Monoclinic LaYAl2O6 from first principles

LaYAl2O6 was derived from LaYSc2O6 (Pm; itself made from La2O3 by substitution) by replacing Sc by Al.

How was it computed?
Structure relaxed by PBE in the program VASP. Also run on that structure: SCAN (VASP). Relaxed separately: the machine-learned potential SevenNet-l3i5.

Computing times, on virtual CPUs of a shared server
Method | k-points | One run
PBE (VASP) | 6×9×6 | 2.9 min on 2 CPUs
SCAN (VASP) | 6×9×6 | 6.3 min on 2 CPUs
SevenNet-l3i5 | n/a | under 1 s on 1 CPU
One run is the wall time to compute the 10-atom cell from scratch, at fixed geometry with those k-points, plus any analysis of its bands, orbitals and charges, which differs between methods.

A machine-learned potential finds that this structure, once disturbed, distorts and gains at least 239 meV per atom.

Where are the atoms?
The crystal is monoclinic (Pm). Its primitive cell in POSCAR format:
LaYAl2O6
1.0
6.4596 0 -0.3663
0 3.3208 0
-0.413 0 5.9218
O Al Y La
6 2 1 1
Direct
0.7297 0 0.9265
0.3795 0.5 0.671
0.0815 0.5 0.9122
0.6946 0.5 0.308
0.3516 0 0.125
0.0079 0 0.5522
0.2224 0 0.8124
0.6238 0 0.1791
0.7639 0.5 0.7042
0.1451 0.5 0.3094

La has 6 O at 2.34 to 2.47 Å; Y has 7 O at 2.15 to 2.53 Å.

What is known of its stability?
At 0 K, SevenNet-l3i5 finds it unstable, with imaginary vibration at the zone centre (down to 204i cm⁻¹).

What does the calculation predict?
Method | Band gap (eV) | Formation energy (eV/atom) | Volume per atom (Å³) | Harmonic-mean electron mass (m_e)
PBE | 2.24 | −3.065 | 12.65 | 0.496
SevenNet-l3i5 | n/a | −3.052 | 12.65 | n/a
SCAN | 2.69 | n/a | n/a | 0.519

In PBE the gap is indirect; the valence edge is mainly O p.